Relaxed structures: MgCd3S4

Biaxial strain was applied to MgCd3S4 in the (10-10) plane. Positive strain is tensile. Indices refer to the conventional cell of the ordered crystal (R3m). On the cubic axes of the simpler crystal in which Mg and Cd aren't told apart, (10-10) is of the type {211}. The atoms and the rest of the lattice relaxed, so that the only stress is the imposed one.

MgCd3S4 (R3m), relaxed in mBEEF (VASP):
{"group": "R3m", "cell": {"a": 4.132, "c": 40.54}, "sites": [["Cd", "3a", 0, 0, 0.2516], ["Cd", "3a", 0, 0, 0.4998], ["Cd", "3a", 0, 0, 0.7478], ["Mg", "3a", 0, 0, 0.0004], ["S", "3a", 0, 0, 0.1885], ["S", "3a", 0, 0, 0.4367], ["S", "3a", 0, 0, 0.6847], ["S", "3a", 0, 0, 0.9403]]}

MgCd3S4 (R3m), relaxed in HISS (our DFT code):
{"group": "R3m", "cell": {"a": 4.104, "c": 40.173}, "sites": [["Cd", "3a", 0, 0, 0.2516], ["Cd", "3a", 0, 0, 0.5001], ["Cd", "3a", 0, 0, 0.7488], ["Mg", "3a", 0, 0, 0.9996], ["S", "3a", 0, 0, 0.0604], ["S", "3a", 0, 0, 0.3147], ["S", "3a", 0, 0, 0.5631], ["S", "3a", 0, 0, 0.8118]]}

MgCd3S4 (R3m), -1.5% biaxial strain in the (10-10) plane, relaxed in HSE06 (our DFT code):
{"group": "Cm", "cell": {"a": 7.257, "b": 4.062, "c": 13.439, "beta": 99.49}, "sites": [["Cd", "2a", 0.0013, 0.5, 0.4993], ["Cd", "2a", 0.2502, 0.5, 0.245], ["Cd", "2a", 0.2528, 0, 0.7545], ["Mg", "2a", 0.0003, 0, 0.9979], ["S", "2a", 0.0593, 0, 0.1813], ["S", "2a", 0.0618, 0.5, 0.6904], ["S", "2a", 0.3105, 0.5, 0.4358], ["S", "2a", 0.3138, 0, 0.9458]]}

MgCd3S4 (R3m), -1.5% biaxial strain in the (10-10) plane, relaxed in PBEsol (our DFT code):
{"group": "Cm", "cell": {"a": 7.205, "b": 4.03, "c": 13.31, "beta": 99.49}, "sites": [["Cd", "2a", 0.0013, 0.5, 0.4991], ["Cd", "2a", 0.2505, 0.5, 0.2455], ["Cd", "2a", 0.2526, 0, 0.7538], ["Mg", "2a", 0.0003, 0, 0.9975], ["S", "2a", 0.0597, 0, 0.1824], ["S", "2a", 0.0616, 0.5, 0.6902], ["S", "2a", 0.3106, 0.5, 0.4364], ["S", "2a", 0.3135, 0, 0.9452]]}

MgCd3S4 (R3m), -1.5% biaxial strain in the (10-10) plane, relaxed in r2SCAN (our DFT code):
{"group": "Cm", "cell": {"a": 7.253, "b": 4.057, "c": 13.429, "beta": 99.44}, "sites": [["Cd", "2a", 0.0014, 0.5, 0.4993], ["Cd", "2a", 0.2502, 0.5, 0.2451], ["Cd", "2a", 0.2529, 0, 0.7545], ["Mg", "2a", 0.0003, 0, 0.9977], ["S", "2a", 0.0592, 0, 0.1812], ["S", "2a", 0.0618, 0.5, 0.6903], ["S", "2a", 0.3105, 0.5, 0.4359], ["S", "2a", 0.3138, 0, 0.9459]]}

MgCd3S4 (R3m), -1.5% biaxial strain in the (10-10) plane, relaxed in mBEEF (VASP):
{"group": "Cm", "cell": {"a": 7.264, "b": 4.07, "c": 13.495, "beta": 99.47}, "sites": [["Cd", "2a", 0.2512, 0, 0.7551], ["Cd", "2a", 0.2525, 0.5, 0.2446], ["Cd", "2a", 0.4987, 0, 0.5], ["Mg", "2a", 0.0018, 0, 0.9979], ["S", "2a", 0.0605, 0.5, 0.6905], ["S", "2a", 0.0613, 0, 0.18], ["S", "2a", 0.3083, 0.5, 0.4355], ["S", "2a", 0.3157, 0, 0.9463]]}

MgCd3S4 (R3m), -1.5% biaxial strain in the (10-10) plane, relaxed in HISS (our DFT code):
{"group": "Cm", "cell": {"a": 7.222, "b": 4.042, "c": 13.372, "beta": 99.49}, "sites": [["Cd", "2a", 0.0013, 0.5, 0.4993], ["Cd", "2a", 0.2503, 0.5, 0.2452], ["Cd", "2a", 0.2527, 0, 0.7542], ["Mg", "2a", 0.0003, 0, 0.998], ["S", "2a", 0.0595, 0, 0.1817], ["S", "2a", 0.0618, 0.5, 0.6902], ["S", "2a", 0.3106, 0.5, 0.4361], ["S", "2a", 0.3136, 0, 0.9453]]}

MgCd3S4 (R3m), -3% biaxial strain in the (10-10) plane, relaxed in HSE06 (our DFT code):
{"group": "Cm", "cell": {"a": 7.373, "b": 4.001, "c": 13.21, "beta": 98.97}, "sites": [["Cd", "2a", 0.0025, 0.5, 0.4983], ["Cd", "2a", 0.2517, 0.5, 0.2437], ["Cd", "2a", 0.2538, 0, 0.7538], ["Mg", "2a", 0.001, 0, 0.9969], ["S", "2a", 0.0584, 0, 0.182], ["S", "2a", 0.0604, 0.5, 0.6914], ["S", "2a", 0.3093, 0.5, 0.4367], ["S", "2a", 0.3128, 0, 0.9471]]}

MgCd3S4 (R3m), -3% biaxial strain in the (10-10) plane, relaxed in PBEsol (our DFT code):
{"group": "Cm", "cell": {"a": 7.326, "b": 3.969, "c": 13.081, "beta": 98.91}, "sites": [["Cd", "2a", 0.0025, 0.5, 0.498], ["Cd", "2a", 0.2521, 0.5, 0.2441], ["Cd", "2a", 0.2536, 0, 0.7531], ["Mg", "2a", 0.0012, 0, 0.9964], ["S", "2a", 0.0588, 0, 0.1831], ["S", "2a", 0.0601, 0.5, 0.6913], ["S", "2a", 0.3093, 0.5, 0.4372], ["S", "2a", 0.3124, 0, 0.9467]]}

MgCd3S4 (R3m), -3% biaxial strain in the (10-10) plane, relaxed in r2SCAN (our DFT code):
{"group": "Cm", "cell": {"a": 7.374, "b": 3.996, "c": 13.198, "beta": 98.89}, "sites": [["Cd", "2a", 0.0026, 0.5, 0.4982], ["Cd", "2a", 0.2519, 0.5, 0.2438], ["Cd", "2a", 0.254, 0, 0.7537], ["Mg", "2a", 0.001, 0, 0.9968], ["S", "2a", 0.0583, 0, 0.182], ["S", "2a", 0.0604, 0.5, 0.6913], ["S", "2a", 0.3092, 0.5, 0.4368], ["S", "2a", 0.3127, 0, 0.9472]]}

MgCd3S4 (R3m), -3% biaxial strain in the (10-10) plane, relaxed in mBEEF (VASP):
{"group": "Cm", "cell": {"a": 7.375, "b": 4.008, "c": 13.265, "beta": 98.96}, "sites": [["Cd", "2a", 0.2521, 0, 0.7542], ["Cd", "2a", 0.254, 0.5, 0.2438], ["Cd", "2a", 0.4993, 0, 0.4989], ["Mg", "2a", 0.0031, 0, 0.9971], ["S", "2a", 0.0592, 0.5, 0.6914], ["S", "2a", 0.0604, 0, 0.1808], ["S", "2a", 0.3067, 0.5, 0.4364], ["S", "2a", 0.3153, 0, 0.9473]]}

MgCd3S4 (R3m), -3% biaxial strain in the (10-10) plane, relaxed in HISS (our DFT code):
{"group": "Cm", "cell": {"a": 7.339, "b": 3.981, "c": 13.144, "beta": 98.97}, "sites": [["Cd", "2a", 0.0026, 0.5, 0.4982], ["Cd", "2a", 0.2519, 0.5, 0.244], ["Cd", "2a", 0.2537, 0, 0.7534], ["Mg", "2a", 0.001, 0, 0.997], ["S", "2a", 0.0586, 0, 0.1825], ["S", "2a", 0.0603, 0.5, 0.6913], ["S", "2a", 0.3094, 0.5, 0.4369], ["S", "2a", 0.3125, 0, 0.9467]]}

MgCd3S4 (R3m), -4.5% biaxial strain in the (10-10) plane, relaxed in HSE06 (our DFT code):
{"group": "Cm", "cell": {"a": 7.491, "b": 3.939, "c": 12.983, "beta": 98.48}, "sites": [["Cd", "2a", 0.0037, 0.5, 0.4971], ["Cd", "2a", 0.2534, 0.5, 0.2424], ["Cd", "2a", 0.2547, 0, 0.753], ["Mg", "2a", 0.0018, 0, 0.9959], ["S", "2a", 0.0576, 0, 0.1828], ["S", "2a", 0.0589, 0.5, 0.6925], ["S", "2a", 0.3081, 0.5, 0.4377], ["S", "2a", 0.3118, 0, 0.9486]]}

MgCd3S4 (R3m), -4.5% biaxial strain in the (10-10) plane, relaxed in PBEsol (our DFT code):
{"group": "Cm", "cell": {"a": 7.448, "b": 3.907, "c": 12.855, "beta": 98.4}, "sites": [["Cd", "2a", 0.0038, 0.5, 0.4968], ["Cd", "2a", 0.2538, 0.5, 0.2426], ["Cd", "2a", 0.2544, 0, 0.7524], ["Mg", "2a", 0.0023, 0, 0.9952], ["S", "2a", 0.0579, 0, 0.1839], ["S", "2a", 0.0584, 0.5, 0.6925], ["S", "2a", 0.308, 0.5, 0.4382], ["S", "2a", 0.3115, 0, 0.9484]]}

MgCd3S4 (R3m), -4.5% biaxial strain in the (10-10) plane, relaxed in r2SCAN (our DFT code):
{"group": "Cm", "cell": {"a": 7.497, "b": 3.934, "c": 12.971, "beta": 98.37}, "sites": [["Cd", "2a", 0.0039, 0.5, 0.4969], ["Cd", "2a", 0.2536, 0.5, 0.2424], ["Cd", "2a", 0.255, 0, 0.7528], ["Mg", "2a", 0.0018, 0, 0.9957], ["S", "2a", 0.0574, 0, 0.183], ["S", "2a", 0.0588, 0.5, 0.6925], ["S", "2a", 0.3079, 0.5, 0.4379], ["S", "2a", 0.3116, 0, 0.9487]]}

MgCd3S4 (R3m), -4.5% biaxial strain in the (10-10) plane, relaxed in mBEEF (VASP):
{"group": "Cm", "cell": {"a": 7.489, "b": 3.946, "c": 13.038, "beta": 98.49}, "sites": [["Cd", "2a", 0.0018, 0.5, 0.4975], ["Cd", "2a", 0.2544, 0.5, 0.2424], ["Cd", "2a", 0.2544, 0, 0.7537], ["Mg", "2a", 0.0025, 0, 0.9961], ["S", "2a", 0.0585, 0, 0.1817], ["S", "2a", 0.0588, 0.5, 0.6924], ["S", "2a", 0.3065, 0.5, 0.4372], ["S", "2a", 0.3131, 0, 0.9489]]}

MgCd3S4 (R3m), -4.5% biaxial strain in the (10-10) plane, relaxed in HISS (our DFT code):
{"group": "Cm", "cell": {"a": 7.457, "b": 3.919, "c": 12.918, "beta": 98.48}, "sites": [["Cd", "2a", 0.0038, 0.5, 0.497], ["Cd", "2a", 0.2535, 0.5, 0.2426], ["Cd", "2a", 0.2547, 0, 0.7526], ["Mg", "2a", 0.0019, 0, 0.9959], ["S", "2a", 0.0577, 0, 0.1833], ["S", "2a", 0.0588, 0.5, 0.6924], ["S", "2a", 0.3081, 0.5, 0.4379], ["S", "2a", 0.3115, 0, 0.9482]]}

MgCd3S4 (R3m), -4.5% biaxial strain in the (10-10) plane, other dimensions held, relaxed in HSE06 (our DFT code):
{"group": "Cm", "cell": {"a": 7.143, "b": 3.939, "c": 13.072, "beta": 100.5}, "sites": [["Cd", "2a", 0.2454, 0, 0.7563], ["Cd", "2a", 0.2461, 0.5, 0.2448], ["Cd", "2a", 0.4958, 0, 0.5011], ["Mg", "2a", 0.0001, 0, 0.0036], ["S", "2a", 0.1891, 0.5, 0.0521], ["S", "2a", 0.1912, 0, 0.564], ["S", "2a", 0.4408, 0.5, 0.8193], ["S", "2a", 0.4416, 0, 0.3088]]}

MgCd3S4 (R3m), -4.5% biaxial strain in the (10-10) plane, other dimensions held, relaxed in PBEsol (our DFT code):
{"group": "Cm", "cell": {"a": 7.087, "b": 3.907, "c": 12.947, "beta": 100.51}, "sites": [["Cd", "2a", 0.0043, 0.5, 0.4987], ["Cd", "2a", 0.2544, 0, 0.7547], ["Cd", "2a", 0.2546, 0.5, 0.244], ["Mg", "2a", 0.4996, 0.5, 0.9959], ["S", "2a", 0.0587, 0.5, 0.6911], ["S", "2a", 0.0592, 0, 0.1817], ["S", "2a", 0.3089, 0.5, 0.4363], ["S", "2a", 0.3103, 0, 0.9476]]}

MgCd3S4 (R3m), -4.5% biaxial strain in the (10-10) plane, other dimensions held, relaxed in r2SCAN (our DFT code):
{"group": "Cm", "cell": {"a": 7.134, "b": 3.934, "c": 13.063, "beta": 100.49}, "sites": [["Cd", "2a", 0.0044, 0.5, 0.4989], ["Cd", "2a", 0.2538, 0, 0.7552], ["Cd", "2a", 0.2557, 0.5, 0.2439], ["Mg", "2a", 0.4992, 0.5, 0.9963], ["S", "2a", 0.058, 0.5, 0.6911], ["S", "2a", 0.0599, 0, 0.1807], ["S", "2a", 0.3088, 0.5, 0.436], ["S", "2a", 0.3102, 0, 0.948]]}

MgCd3S4 (R3m), -4.5% biaxial strain in the (10-10) plane, other dimensions held, relaxed in mBEEF (VASP):
{"group": "Cm", "cell": {"a": 7.156, "b": 3.946, "c": 13.125, "beta": 100.47}, "sites": [["Cd", "2a", 0.0056, 0.5, 0.4992], ["Cd", "2a", 0.2522, 0.5, 0.2435], ["Cd", "2a", 0.2546, 0, 0.7558], ["Mg", "2a", 0.0002, 0, 0.9966], ["S", "2a", 0.057, 0, 0.1799], ["S", "2a", 0.0591, 0.5, 0.6912], ["S", "2a", 0.31, 0.5, 0.4356], ["S", "2a", 0.3114, 0, 0.9483]]}

MgCd3S4 (R3m), -4.5% biaxial strain in the (10-10) plane, other dimensions held, relaxed in HISS (our DFT code):
{"group": "Cm", "cell": {"a": 7.108, "b": 3.919, "c": 13.006, "beta": 100.5}, "sites": [["Cd", "2a", 0.0042, 0.5, 0.4988], ["Cd", "2a", 0.2539, 0, 0.7548], ["Cd", "2a", 0.2546, 0.5, 0.2439], ["Mg", "2a", 0, 0, 0.9965], ["S", "2a", 0.0585, 0.5, 0.6911], ["S", "2a", 0.0592, 0, 0.1812], ["S", "2a", 0.3088, 0.5, 0.4361], ["S", "2a", 0.3108, 0, 0.9475]]}
